Relaxed structures from a DFT study of interstitial F in Sb2Te3 (R-3m)

They can include metastable forms and reference structures, such as a clean host or a free molecule. Learned potentials proposed many of the starting structures, and made any amorphous part.

A periodic cell (FSb20Te30, charge -1), relaxed in r2SCAN+rVV10:
51
Lattice="10.7161 -3.7122 0 -4.2864 2.4748 -10.3073 0 14.8487 0" pbc="T T T"
Te -4.257 9.939 -10.291
Te 0.004 9.935 -10.291
Te 4.317 9.902 -10.277
Sb 6.428 1.199 -8.398
Sb 2.187 1.294 -8.358
Sb 0.024 4.91 -8.389
Sb 4.325 4.971 -8.39
Sb -2.135 8.573 -8.394
Sb 2.134 8.666 -8.381
Sb 4.212 12.417 -8.342
Sb 6.501 8.717 -8.163
Sb -0.124 12.46 -8.122
Sb -2.136 15.965 -8.14
F -2.15 13.618 -7.358
Te -2.161 3.716 -6.675
Te 6.418 3.687 -6.676
Te 2.157 3.771 -6.66
Te -0.011 7.377 -6.671
Te 4.271 7.441 -6.65
Te 4.266 0.061 -6.643
Te -2.165 10.886 -6.602
Te 2.106 11.158 -6.641
Te 6.207 11.29 -6.549
Te 0.188 15.02 -6.513
Te 6.44 -1.239 -3.689
Te 0.006 2.482 -3.69
Te 4.299 2.461 -3.704
Te 8.592 2.486 -3.674
Te 2.172 6.164 -3.712
Te 6.46 6.195 -3.657
Te 4.326 9.845 -3.699
Te 0.031 9.887 -3.693
Te 8.582 9.896 -3.704
Te 2.153 13.554 -3.723
Sb 8.565 -2.5 -1.952
Sb 2.135 1.215 -2.024
Sb 6.405 1.215 -2.002
Sb 0.023 4.967 -1.998
Sb 4.279 4.984 -1.984
Sb 8.59 4.955 -1.97
Sb 2.165 8.699 -1.992
Sb 0.015 12.372 -1.974
Sb 4.258 12.357 -1.983
Sb 6.459 8.681 -1.939
Te 2.153 3.655 -0.067
Te 2.135 11.11 -0.134
Te 4.249 -0.043 -0.025
Te 8.595 0.032 -0.032
Te 6.432 3.723 -0.014
Te 6.363 11.162 -0.009
Te 0.007 14.811 -0.008

A periodic cell (FSb20Te30, charge +1), relaxed in r2SCAN+rVV10:
51
Lattice="10.7161 -3.7122 0 -4.2864 2.4748 -10.3073 0 14.8487 0" pbc="T T T"
Te -2.146 6.169 -10.293
Te 2.169 6.223 -10.287
Te 6.431 6.211 -10.278
Te 4.265 9.925 -10.282
Te -0.006 2.502 -10.247
Te 4.343 2.481 -10.211
F 6.535 -0.036 -9.326
Sb -0.036 12.411 -8.462
Sb 2.205 8.75 -8.38
Sb 6.424 8.698 -8.379
Sb 2.151 1.246 -8.309
Sb 4.274 5.034 -8.261
Sb 4.314 12.384 -8.35
Sb -2.161 16.069 -8.349
Sb -0.033 4.933 -8.191
Sb -2.199 8.724 -8.22
Sb 6.417 1.533 -7.984
Te -2.138 11.219 -6.672
Te 2.184 11.245 -6.692
Te -0.067 14.913 -6.663
Te 4.285 0.087 -6.567
Te 2.101 3.753 -6.581
Te 4.239 7.55 -6.624
Te 6.406 11.179 -6.633
Te -2.149 3.735 -6.54
Te -0.014 7.535 -6.477
Te 6.348 4.111 -6.319
Te 0.038 9.442 -4.08
Te 8.511 9.944 -3.779
Te 2.189 13.633 -3.822
Te 2.196 6.071 -3.678
Te 6.414 6.203 -3.672
Te 4.312 9.905 -3.694
Te 6.48 -1.229 -3.628
Te 4.331 2.431 -3.643
Te 8.57 2.402 -3.641
Te 0.041 2.483 -3.648
Sb 0 12.224 -2.505
Sb 2.158 8.581 -2.101
Sb 8.683 -2.538 -1.951
Sb 2.121 1.21 -1.954
Sb 8.544 4.873 -2.032
Sb 6.386 8.65 -1.963
Sb 4.32 12.401 -1.98
Sb 6.467 1.243 -1.895
Sb 0.034 4.903 -1.858
Sb 4.258 4.887 -1.899
Te 0.044 14.189 -0.509
Te 4.231 7.452 -0.028
Te 2.13 11.141 -0.011
Te 6.428 11.192 -0.022

A periodic cell (FSb20Te30, charge +1), relaxed in r2SCAN+rVV10:
51
Lattice="10.7161 -3.7122 0 -4.2864 2.4748 -10.3073 0 14.8487 0" pbc="T T T"
Te -0.01 2.536 -10.286
Te -2.159 6.247 -10.278
Te 6.432 6.223 -10.272
Te -2.148 13.644 -10.27
Te 2.135 6.229 -10.223
Te 4.273 9.926 -10.211
Te 0.002 10.116 -10.157
Sb 2.062 1.357 -8.347
Sb 6.46 1.351 -8.323
Sb 0.011 5.006 -8.336
Sb 4.278 5.007 -8.303
Sb 2.121 8.586 -8.296
Sb -2.141 8.68 -8.317
Sb 4.283 12.138 -8.308
Sb -2.121 16.167 -8.329
Sb 6.475 8.617 -8.246
Sb 0.007 12.464 -8.162
Te 4.237 0.069 -6.562
Te -2.199 3.799 -6.622
Te 2.095 3.796 -6.626
Te 6.445 3.797 -6.61
Te -0.021 7.447 -6.589
Te 4.265 7.437 -6.575
Te 2.134 11.143 -6.567
Te 6.414 11.131 -6.62
Te -2.146 11.207 -6.511
Te -0.038 15.009 -6.548
Te 4.29 1.806 -4.396
Te 6.502 -1.35 -3.687
Te -0.01 2.52 -3.679
Te 8.607 2.492 -3.696
Te 8.582 9.927 -3.657
Te 2.074 13.517 -3.671
Te 2.227 6.16 -3.586
Te 6.39 6.176 -3.62
Te -0.002 9.915 -3.641
Te 4.288 9.928 -3.629
F 4.441 3.349 -2.546
Sb 6.387 1.134 -2.256
Sb 2.123 1.149 -2.183
Sb 8.549 4.923 -2.022
Sb 6.433 8.732 -1.984
Sb 8.595 -2.468 -1.902
Sb 0.037 4.957 -1.914
Sb 2.13 8.698 -1.911
Sb 4.296 12.33 -1.858
Sb -0.018 12.403 -1.92
Sb 4.302 5.236 -1.646
Te 8.486 0.086 -0.064
Te 0.089 0.096 -0.042
Te 6.425 11.186 0.001

A periodic cell (FSb20Te30, charge -1), relaxed in r2SCAN+rVV10:
51
Lattice="10.7161 -3.7122 0 -4.2864 2.4748 -10.3073 0 14.8487 0" pbc="T T T"
Te 2.131 6.219 -10.293
Te 0.042 9.869 -10.295
Te 4.243 9.861 -10.274
Sb 4.297 4.895 -8.463
Sb 6.419 1.214 -8.353
Sb -0.028 4.904 -8.42
Sb -2.173 8.618 -8.428
Sb 6.482 8.623 -8.379
Sb -0.009 12.402 -8.402
Sb 4.288 12.392 -8.399
Sb -2.19 16.077 -8.367
Sb 2.122 1.251 -8.348
Sb 2.139 8.668 -7.612
Te 4.272 0.035 -6.667
Te -2.189 3.699 -6.66
Te 2.116 3.744 -6.672
Te 6.393 3.695 -6.689
Te 4.528 7.22 -6.662
Te -2.112 11.118 -6.684
Te -0.056 14.887 -6.66
Te -0.278 7.285 -6.636
Te 6.389 11.127 -6.649
Te 2.094 11.456 -6.582
F 2.185 8.647 -5.569
Te 0.021 2.435 -3.751
Te 6.437 -1.242 -3.73
Te 4.313 2.474 -3.697
Te 8.554 2.457 -3.677
Te 2.17 6.153 -3.68
Te 6.458 6.177 -3.669
Te 8.576 9.833 -3.714
Te 4.359 9.86 -3.674
Te 2.14 13.581 -3.696
Te -0.012 9.885 -3.645
Sb 8.552 -2.492 -2.081
Sb 4.299 12.369 -2.061
Sb 2.142 1.186 -2.039
Sb -0.002 4.924 -2.025
Sb 4.268 4.94 -1.978
Sb 8.572 4.971 -1.992
Sb 6.425 1.303 -1.915
Sb 2.209 8.633 -1.947
Sb 6.437 8.66 -1.938
Sb -0.097 12.309 -1.908
Te 8.567 -0.056 -0.069
Te 2.125 3.69 -0.055
Te -0.004 7.4 -0.066
Te -0.015 0.011 -0.036
Te 4.262 -0.026 -0.032
Te 2.14 11.141 -0.047
Te 6.438 11.153 -0.035

A periodic cell (FSb20Te30, charge -1), relaxed in r2SCAN+rVV10:
51
Lattice="10.7161 -3.7122 0 -4.2864 2.4748 -10.3073 0 14.8487 0" pbc="T T T"
Te -2.119 6.201 -10.266
Te -4.25 9.904 -10.304
Te 0.03 9.899 -10.275
Te 4.288 9.874 -10.286
Te -2.123 13.599 -10.265
Te 0 2.5 -10.249
Te 2.154 6.258 -10.232
Sb 4.297 4.886 -8.403
Sb 0.099 12.435 -8.408
Sb 4.28 12.36 -8.387
Sb -2.207 16.109 -8.368
Sb 2.148 1.213 -8.317
Sb 6.447 1.238 -8.34
Sb 0.008 4.974 -8.288
Sb -2.134 8.703 -8.28
Sb 6.43 8.653 -8.279
Sb 2.173 8.681 -8.229
Te 4.267 -0.001 -6.652
Te 6.362 11.151 -6.668
Te 0.016 14.872 -6.665
Te -2.167 3.741 -6.639
Te 2.174 3.731 -6.638
Te 6.412 3.709 -6.628
Te 4.295 7.427 -6.591
Te -0.014 7.463 -6.563
Te -2.13 11.157 -6.628
Te 2.147 11.206 -6.596
F 8.413 12.355 -4.726
Te 0.264 2.577 -3.705
Te 2.197 6.189 -3.66
Te 6.454 6.157 -3.651
Te 8.655 9.573 -3.732
Te 0.066 9.849 -3.653
Te 4.344 9.91 -3.665
Te 6.188 -1.003 -3.633
Te 8.6 2.438 -3.646
Te 4.322 2.5 -3.617
Te 2.12 13.621 -3.639
Sb 8.573 -2.489 -2.694
Sb 8.601 4.93 -1.972
Sb 4.299 4.977 -1.959
Sb 2.205 8.66 -1.951
Sb 2.167 1.27 -1.888
Sb 0.022 4.975 -1.91
Sb 6.444 8.642 -1.919
Sb 0.023 12.332 -1.918
Sb 4.24 12.417 -1.942
Sb 6.411 1.304 -1.836
Te 10.679 -3.691 -0.024
Te 8.587 -0.036 -0.025
Te 6.479 11.177 -0.041

A periodic cell (FSb38Te57, charge -1), relaxed in r2SCAN+rVV10:
96
Lattice="-4.2864 9.8991 -10.3073 -15.0026 3.7122 0 -4.2864 12.3739 10.3073" pbc="T T T"
Sb -17.173 12.373 -8.37
Sb -8.528 12.364 -8.375
Sb -12.848 12.374 -7.559
Te -4.315 7.427 -6.64
Te -15.274 10.985 -6.581
Te -10.429 10.974 -6.587
Te -6.394 11.139 -6.638
Te -17.126 14.841 -6.637
Te -8.573 14.838 -6.633
Te -12.86 15.165 -6.58
F -12.834 12.367 -5.529
Te -10.7 6.174 -3.664
Te -12.845 9.869 -3.68
Te -8.53 9.88 -3.653
Te -4.278 9.892 -3.695
Te -15.02 13.619 -3.676
Te -10.673 13.619 -3.662
Te -6.41 13.609 -3.695
Te -17.138 17.347 -3.676
Te -8.562 17.325 -3.691
Te -12.847 17.352 -3.659
Te -6.424 6.175 -3.65
Te -17.197 9.877 -3.634
Sb -15.002 8.651 -2.012
Sb -10.727 8.651 -1.984
Sb -6.405 8.666 -1.971
Sb -17.137 12.367 -1.991
Sb -12.858 12.373 -2.005
Sb -8.548 12.384 -1.969
Sb -19.257 16.095 -2.005
Sb -15.029 16.086 -1.995
Sb -10.696 16.078 -1.975
Sb -6.411 16.091 -1.997
Sb -12.854 19.807 -1.977
Sb -8.571 19.811 -1.996
Sb -12.793 4.924 -1.9
Sb -4.344 4.923 -1.877
Sb -8.561 4.951 -1.942
Sb -17.137 19.875 -1.898
Te -10.681 3.696 0.036
Te -2.115 3.721 -0.001
Te -12.863 7.447 -0.016
Te -8.557 7.438 0.007
Te -4.257 7.435 0.021
Te -14.999 11.144 -0.008
Te -10.714 11.143 -0.005
Te -6.408 11.131 0.012
Te -12.851 14.833 -0.012
Te -8.562 14.847 -0.001
Te -17.133 14.859 -0.004
Te -19.291 18.539 -0.012
Te -14.992 18.546 -0.009
Te -10.717 18.567 0.004
Te -21.452 22.265 -0.014
Te -17.149 22.317 0.032
Te -12.85 22.288 -0.017
Te -6.479 3.685 0.057
Sb -10.72 6.229 1.942
Sb -6.411 6.215 1.939
Sb -19.31 21.013 1.942
Sb -14.972 21.017 1.923
Sb -14.987 6.182 1.993
Sb -17.146 9.892 1.988
Sb -12.864 9.911 1.976
Sb -8.562 9.92 1.975
Sb -4.274 9.906 1.991
Sb -15.003 13.602 1.963
Sb -10.724 13.608 1.964
Sb -6.429 13.599 1.989
Sb -17.136 17.328 1.982
Sb -12.855 17.309 1.976
Sb -8.586 17.314 1.983
Sb -10.718 21.02 1.972
Te -14.993 8.661 3.693
Te -10.731 8.691 3.668
Te -6.404 8.689 3.673
Te -17.133 12.374 3.694
Te -12.862 12.382 3.681
Te -8.578 12.382 3.692
Te -19.277 16.096 3.694
Te -15.001 16.086 3.683
Te -10.727 16.08 3.687
Te -6.446 16.066 3.673
Te -17.142 19.82 3.661
Te -12.852 19.769 3.667
Te -6.428 11.147 6.606
Te -14.98 11.153 6.644
Te -10.722 11.152 6.648
Te -17.129 14.86 6.643
Te -12.862 14.862 6.648
Te -8.593 14.873 6.643
Te -19.263 18.561 6.619
Sb -6.406 13.642 8.285
Sb -14.99 13.629 8.364
Sb -10.716 13.627 8.359
Te -4.303 12.386 10.288

A periodic cell (FSb20Te30, charge -1), relaxed in r2SCAN+rVV10:
51
Lattice="10.7161 -3.7122 0 -4.2864 2.4748 -10.3073 0 14.8487 0" pbc="T T T"
Te 6.394 -1.208 -10.296
Te -0.003 2.469 -10.304
Te 2.141 13.647 -10.295
Sb -0.093 4.989 -8.386
Sb 2.109 8.623 -8.411
Sb 6.434 8.621 -8.41
Sb -2.138 8.703 -8.365
Sb 4.261 12.295 -8.4
Sb 0.018 12.388 -8.401
Sb -2.178 16.076 -8.385
Sb 2.203 1.311 -8.114
Sb 6.315 1.309 -8.099
Sb 4.26 4.854 -8.109
F 4.239 2.492 -7.551
Te 4.244 7.433 -6.678
Te -0.047 7.47 -6.662
Te 2.1 11.105 -6.679
Te 6.4 11.086 -6.68
Te -2.159 11.177 -6.676
Te -0.047 14.859 -6.656
Te 4.243 -0.229 -6.57
Te -2.2 3.729 -6.642
Te 1.891 3.877 -6.52
Te 6.569 3.865 -6.482
Te 6.435 -1.265 -3.719
Te -0.002 2.407 -3.718
Te 8.562 2.417 -3.731
Te 4.242 2.461 -3.727
Te 2.128 6.187 -3.696
Te 6.399 6.185 -3.681
Te 8.574 9.84 -3.722
Te -0.017 9.88 -3.704
Te 4.28 9.898 -3.679
Te 2.132 13.607 -3.664
Sb 8.567 -2.436 -2.007
Sb 6.424 1.204 -1.988
Sb -0.072 4.92 -2.006
Sb 4.241 4.909 -1.973
Sb 8.54 4.933 -2.037
Sb 2.079 8.626 -1.997
Sb 6.426 8.691 -1.992
Sb -0.045 12.41 -1.98
Sb 4.274 12.372 -2.001
Sb 2.154 1.25 -1.95
Te 8.531 -0.044 -0.208
Te 8.549 7.376 -0.059
Te 2.052 3.719 -0.01
Te 6.411 3.668 -0.018
Te 10.65 3.661 -0.035
Te 4.265 7.434 -0.033
Te 2.125 11.141 -0.017

A periodic cell (FSb20Te30, charge +1), relaxed in HSE06:
51
Lattice="10.7161 -3.7122 0 -4.2864 2.4748 -10.3073 0 14.8487 0" pbc="T T T"
Te 6.43 6.219 -10.272
Te -2.141 6.28 -10.284
Te -2.143 13.677 -10.251
Te -0.012 2.536 -10.247
Te 2.119 6.261 -10.22
Te 4.27 9.903 -10.188
Te -0.007 10.137 -10.126
Sb -2.138 8.67 -8.373
Sb -2.096 16.178 -8.35
Sb 2.025 1.381 -8.35
Sb 6.467 1.352 -8.319
Sb 0.028 5.006 -8.316
Sb 4.289 4.991 -8.315
Sb 2.123 8.564 -8.314
Sb 4.265 12.054 -8.286
Sb 6.485 8.607 -8.213
Sb -0.008 12.457 -8.138
Te 6.421 3.792 -6.659
Te 4.278 0.062 -6.625
Te -2.199 3.828 -6.647
Te 2.102 3.799 -6.635
Te -0.033 7.449 -6.628
Te 4.273 7.418 -6.602
Te 2.119 11.144 -6.562
Te 6.408 11.12 -6.635
Te -0.057 15.046 -6.556
Te -2.133 11.218 -6.517
Te 4.317 1.707 -4.422
Te 6.525 -1.381 -3.664
Te 8.613 2.479 -3.691
Te 2.034 13.508 -3.653
Te -0.017 2.504 -3.648
Te 6.427 6.234 -3.6
Te 0.008 9.91 -3.625
Te 4.3 9.93 -3.575
Te 8.584 9.938 -3.627
Te 2.187 6.241 -3.541
F 4.356 3.464 -2.642
Sb 6.431 1.079 -2.28
Sb 2.062 1.095 -2.158
Sb 8.564 4.906 -2.061
Sb 6.461 8.743 -1.974
Sb 8.592 -2.472 -1.887
Sb 0.052 4.948 -1.882
Sb 2.132 8.701 -1.891
Sb -0.01 12.395 -1.927
Sb 4.318 12.294 -1.79
Sb 4.307 5.263 -1.685
Te 0.106 0.097 -0.077
Te 8.47 0.093 -0.074
Te 6.412 11.207 -0.001

A periodic cell (FSb20Te30, charge -1), relaxed in HSE06:
51
Lattice="10.7161 -3.7122 0 -4.2864 2.4748 -10.3073 0 14.8487 0" pbc="T T T"
Te 2.13 6.198 -10.291
Te 4.253 9.87 -10.287
Sb 4.307 4.895 -8.466
Sb 2.127 1.249 -8.365
Sb 6.419 1.205 -8.366
Sb -0.024 4.897 -8.433
Sb -2.168 8.613 -8.444
Sb 6.494 8.621 -8.389
Sb -0.01 12.401 -8.412
Sb 4.287 12.392 -8.418
Sb -2.186 16.076 -8.379
Sb 2.142 8.662 -7.61
Te 4.273 0.027 -6.709
Te -2.195 3.693 -6.701
Te 2.116 3.731 -6.716
Te 6.403 3.692 -6.737
Te 4.546 7.223 -6.684
Te -0.287 7.272 -6.671
Te -2.116 11.127 -6.719
Te 6.393 11.128 -6.699
Te -0.047 14.887 -6.706
Te 2.094 11.466 -6.617
F 2.177 8.641 -5.585
Te 6.441 -1.247 -3.69
Te 0.012 2.433 -3.71
Te 4.317 2.474 -3.651
Te 8.578 9.843 -3.669
Te 2.146 13.578 -3.671
Te 8.557 2.468 -3.641
Te 2.173 6.149 -3.628
Te 6.446 6.178 -3.632
Te -0.026 9.89 -3.602
Te 4.353 9.865 -3.62
Sb 8.541 -2.488 -2.064
Sb 4.298 12.382 -2.053
Sb 2.141 1.176 -2.035
Sb -0.008 4.926 -2.011
Sb 4.266 4.936 -1.966
Sb 8.564 4.98 -1.987
Sb 6.427 1.318 -1.895
Sb 2.207 8.638 -1.93
Sb 6.437 8.667 -1.931
Sb -0.109 12.305 -1.887
Te 8.562 -0.051 -0.064
Te 2.128 3.694 -0.054
Te -0.004 7.404 -0.06
Te 2.143 11.14 -0.053
Te -0.009 0.007 -0.035
Te 4.264 -0.025 -0.03
Te 4.315 7.409 -0.002
Te 6.438 11.147 -0.035

A periodic cell (FSb20Te30, net moment 1 μB), relaxed in HSE06:
51
Lattice="10.7161 -3.7122 0 -4.2864 2.4748 -10.3073 0 14.8487 0" pbc="T T T"
Te -4.261 9.936 -10.293
Te -0.004 9.926 -10.295
Te 4.316 9.906 -10.276
Sb 6.42 1.203 -8.393
Sb 0.015 4.905 -8.386
Sb 4.318 4.965 -8.379
Sb -2.138 8.562 -8.393
Sb 2.137 8.659 -8.382
Sb 2.184 1.293 -8.349
Sb 4.204 12.417 -8.332
Sb 6.503 8.712 -8.168
Sb -0.117 12.443 -8.124
Sb -2.146 15.967 -8.137
F -2.155 13.615 -7.378
Te 4.266 0.065 -6.658
Te -2.158 3.713 -6.698
Te 6.424 3.688 -6.696
Te 2.153 3.766 -6.672
Te -0.005 7.373 -6.699
Te 4.272 7.441 -6.67
Te 2.109 11.162 -6.653
Te -2.15 10.873 -6.634
Te 6.204 11.298 -6.573
Te 0.182 15.01 -6.543
Te 6.434 -1.248 -3.67
Te 0.006 2.473 -3.675
Te 4.305 2.457 -3.68
Te 2.177 6.153 -3.698
Te 4.324 9.848 -3.678
Te 0.021 9.894 -3.671
Te 2.148 13.561 -3.711
Te 8.592 2.485 -3.649
Te 6.457 6.202 -3.632
Te 8.568 9.911 -3.643
Sb 2.14 1.22 -2.028
Sb 6.405 1.213 -2.001
Sb 0.026 4.969 -2.01
Sb 4.285 4.989 -1.983
Sb 8.591 4.962 -1.972
Sb 2.167 8.707 -1.999
Sb 0.033 12.379 -1.971
Sb 4.258 12.36 -1.983
Sb 8.568 -2.49 -1.939
Sb 6.453 8.686 -1.936
Te 2.155 3.647 -0.07
Te 2.139 11.103 -0.143
Te 4.256 -0.041 -0.033
Te 8.6 0.041 -0.024
Te 6.438 3.725 -0.01
Te 6.37 11.175 -0.018
Te 0.007 14.819 -0.01

A periodic cell (FSb20Te30, charge +1), relaxed in DD-RSH-CAM:
51
Lattice="10.7161 -3.7122 0 -4.2864 2.4748 -10.3073 0 14.8487 0" pbc="T T T"
Te -0.015 2.54 -10.268
Te 6.43 6.213 -10.273
Te -2.144 6.258 -10.288
Te 2.123 13.668 -10.303
Te 2.132 6.262 -10.23
Te 4.275 9.894 -10.202
Te -2.147 13.677 -10.247
Te -0.01 10.13 -10.126
Sb 6.456 1.342 -8.332
Sb 2.025 1.366 -8.345
Sb 0.019 5.009 -8.321
Sb 4.287 4.993 -8.291
Sb 2.119 8.592 -8.289
Sb -2.134 8.678 -8.342
Sb 4.275 12.111 -8.301
Sb -2.113 16.173 -8.325
Sb 6.472 8.608 -8.224
Sb -0.017 12.459 -8.145
Te 4.256 0.053 -6.591
Te -2.197 3.828 -6.626
Te 2.094 3.788 -6.624
Te 6.422 3.786 -6.631
Te -0.035 7.449 -6.597
Te 4.264 7.429 -6.572
Te 2.117 11.146 -6.554
Te 6.403 11.131 -6.626
Te -2.143 11.204 -6.501
Te -0.068 15.032 -6.526
Te 4.328 1.733 -4.385
Te 6.516 -1.368 -3.685
Te -0.017 2.489 -3.673
Te 8.626 2.465 -3.711
Te 0.008 9.907 -3.653
Te 8.595 9.926 -3.653
Te 2.068 13.502 -3.675
Te 2.193 6.237 -3.571
Te 6.437 6.232 -3.627
Te 4.304 9.923 -3.615
F 4.375 3.478 -2.643
Sb 2.082 1.112 -2.161
Sb 6.442 1.095 -2.247
Sb 8.567 4.914 -2.044
Sb 6.46 8.741 -1.979
Sb 8.586 -2.48 -1.889
Sb 0.048 4.958 -1.91
Sb 2.131 8.71 -1.905
Sb -0.007 12.386 -1.936
Sb 4.308 12.318 -1.842
Sb 4.314 5.249 -1.704
Te 0.087 0.076 -0.054
Te 8.487 0.078 -0.051

A periodic cell (FSb20Te30, charge -1), relaxed in DD-RSH-CAM:
51
Lattice="10.7161 -3.7122 0 -4.2864 2.4748 -10.3073 0 14.8487 0" pbc="T T T"
Te 2.131 6.206 -10.292
Te 4.246 9.863 -10.284
Sb 4.302 4.892 -8.463
Sb 2.127 1.247 -8.356
Sb 6.421 1.207 -8.358
Sb -0.024 4.898 -8.426
Sb -2.169 8.619 -8.439
Sb 6.491 8.627 -8.382
Sb -0.011 12.399 -8.408
Sb 4.287 12.389 -8.41
Sb -2.186 16.079 -8.371
Sb 2.144 8.666 -7.59
Te 4.27 0.024 -6.686
Te -2.193 3.697 -6.675
Te 2.113 3.732 -6.69
Te 6.397 3.696 -6.713
Te 4.547 7.219 -6.664
Te -2.118 11.128 -6.696
Te 6.39 11.135 -6.669
Te -0.052 14.887 -6.681
Te -0.293 7.271 -6.65
Te 2.09 11.475 -6.586
F 2.177 8.64 -5.596
Te 6.442 -1.243 -3.715
Te 0.016 2.431 -3.737
Te 4.322 2.469 -3.678
Te 8.558 2.462 -3.669
Te 2.173 6.152 -3.651
Te 6.451 6.175 -3.656
Te 8.582 9.841 -3.696
Te 2.14 13.575 -3.694
Te -0.018 9.89 -3.624
Te 4.356 9.861 -3.644
Sb 8.544 -2.49 -2.072
Sb 4.295 12.379 -2.058
Sb 2.143 1.18 -2.041
Sb -0.009 4.926 -2.021
Sb 4.268 4.936 -1.974
Sb 8.567 4.975 -1.992
Sb 6.427 1.311 -1.904
Sb 2.205 8.639 -1.938
Sb 6.438 8.664 -1.938
Sb -0.104 12.309 -1.895
Te 8.564 -0.053 -0.064
Te 2.127 3.692 -0.056
Te -0.003 7.406 -0.059
Te -0.011 0.008 -0.033
Te 4.265 -0.025 -0.03
Te 4.319 7.404 -0.002
Te 2.143 11.141 -0.049
Te 6.437 11.148 -0.035

A periodic cell (FSb20Te30, net moment 1 μB), relaxed in DD-RSH-CAM:
51
Lattice="10.7161 -3.7122 0 -4.2864 2.4748 -10.3073 0 14.8487 0" pbc="T T T"
Te -4.261 9.938 -10.294
Te -0.003 9.929 -10.294
Te 4.317 9.903 -10.276
Sb 6.42 1.205 -8.386
Sb 0.014 4.906 -8.379
Sb 4.316 4.967 -8.371
Sb -2.139 8.566 -8.387
Sb 2.134 8.659 -8.374
Sb 2.178 1.292 -8.341
Sb 4.208 12.416 -8.325
Sb 6.504 8.717 -8.161
Sb -0.12 12.449 -8.118
Sb -2.146 15.965 -8.133
F -2.154 13.616 -7.388
Te -2.16 3.71 -6.673
Te 6.421 3.69 -6.668
Te -0.006 7.375 -6.669
Te 4.266 0.067 -6.629
Te 2.152 3.768 -6.643
Te 4.271 7.444 -6.645
Te -2.153 10.881 -6.608
Te 2.104 11.162 -6.628
Te 6.212 11.297 -6.539
Te 0.172 15.009 -6.507
Te 6.436 -1.252 -3.699
Te 0.007 2.47 -3.704
Te 4.306 2.458 -3.709
Te 8.593 2.484 -3.676
Te 2.178 6.156 -3.727
Te 6.457 6.203 -3.659
Te 4.328 9.845 -3.706
Te 0.025 9.893 -3.7
Te 8.573 9.91 -3.673
Te 2.151 13.559 -3.739
Sb 2.141 1.218 -2.035
Sb 6.406 1.212 -2.008
Sb 0.027 4.969 -2.015
Sb 4.286 4.987 -1.989
Sb 8.591 4.961 -1.981
Sb 2.168 8.702 -2.007
Sb 0.03 12.378 -1.979
Sb 4.26 12.358 -1.991
Sb 8.569 -2.491 -1.945
Sb 6.458 8.684 -1.942
Te 2.155 3.651 -0.069
Te 2.138 11.101 -0.145
Te 4.254 -0.041 -0.031
Te 8.597 0.04 -0.022
Te 6.438 3.724 -0.012
Te 6.371 11.17 -0.014
Te 0.009 14.818 -0.009
